Relaxed structures: Pr2InGe2

In Pr2InGe2, a fraction x of the In atoms was replaced by Sn. Every composition used one cell of 10 atoms with 2 of these sites, and the atoms and the lattice relaxed.

Pr2InGe2 (P4/mbm), spin-polarized, relaxed in PBEsol (VASP):
{"group": "P4/mbm", "cell": {"a": 7.32, "c": 4.376}, "sites": [["Ge", "4g", 0.1217, 0.6217, 0], ["In", "2a", 0, 0, 0], ["Pr", "4h", 0.1771, 0.3229, 0.5]]}

Pr2SnGe2 (P4/mbm), spin-polarized, relaxed in r2SCAN (VASP):
{"group": "P4/mbm", "cell": {"a": 7.563, "c": 4.482}, "sites": [["Ge", "4g", 0.1174, 0.6174, 0], ["Pr", "4h", 0.1806, 0.3194, 0.5], ["Sn", "2a", 0, 0, 0]]}
